Tetragonal TiTa2Nb5 from first principles

TiTa2Nb5 was modelled from TiTa2W5 (I4/mmm) by replacing W by Nb.

r2SCAN: meta-GGA DFT (our DFT code), gave the structure
PBEsol: plane-wave DFT (our DFT code), relaxed for itself

Computing times, on virtual CPUs of a shared AMD EPYC server
Method | k-points | One run
r2SCAN (our DFT code) | 8×8×8 | 60 s on 1 CPU
PBEsol (our DFT code) | 8×8×8 | 37 s on 1 CPU
mBEEF (VASP) | 8×8×8 | not given
r2SCAN+SOC (our DFT code) | 8×8×8 | 73 s on 2 CPUs
HSE06 (our DFT code) | 7×7×7 | 47 s on 8 CPUs
HISS+SOC (our DFT code) | 7×7×7 | 5 min on 16 CPUs
One run is the wall time to compute the 8-atom cell from scratch, at fixed geometry with those k-points, plus any analysis of its bands, orbitals and charges, which differs between methods.

The resistivity is only the part that phonons cause in a perfect, ordered crystal, by the Boltzmann equation with harmonic phonons and no thermal expansion. In tests, half of 74 compounds measured 1.1 to 2 times r2SCAN's value, or 1.2 to 2.1 times PBEsol's, in part from their defects. A quarter measured more, carbides often several times as much, and a few about a third less than was computed. Spin-orbit coupling is left out, and can matter with Ta: in tests with Ta, W, Re, Ir and Pt, leaving it out put the resistivity 4 to 36% low. With a mean free path under about 3 nm a real metal's resistivity begins to saturate. That is left out, and may be why PBEsol puts titanium's and vanadium's about 25% high. Vanadium's is 60% high in r2SCAN, which makes its coupling too strong. The mean over directions is the inverse of the mean conductivity, and is near a polycrystal's value.

The crystal is tetragonal (I4/mmm). Its primitive cell in JSON:
{"lattice_angstrom": [[-3.2942, 3.2942, 3.2954], [3.2942, -3.2942, 3.2954], [3.2942, 3.2942, -3.2954]], "species": ["Ti", "Ta", "Ta", "Nb", "Nb", "Nb", "Nb", "Nb"], "fractional": [[0.0, 0.0, 0.0], [0.5, 0.0, 0.5], [0.0, 0.5, 0.5], [0.5, 0.5, 0.0], [0.5, 0.5, 0.5], [0.5, 0.0, 0.0], [0.0, 0.0, 0.5], [0.0, 0.5, 0.0]]}

Formation energy (eV/atom): r2SCAN gives 0.022, PBEsol gives 0.013
Volume per atom (Å³): r2SCAN gives 17.88, PBEsol gives 17.39
Resistivity from phonons at 300 K (mean over directions), in μΩ cm: r2SCAN gives 32.5, PBEsol gives 26.0
Bulk modulus (GPa): PBEsol gives 181

It has no band gap in r2SCAN. It has none in HSE06 or HISS+SOC either.

At 0 K, r2SCAN finds no imaginary vibration in a supercell of 64 atoms. In r2SCAN it is unstable against its elements.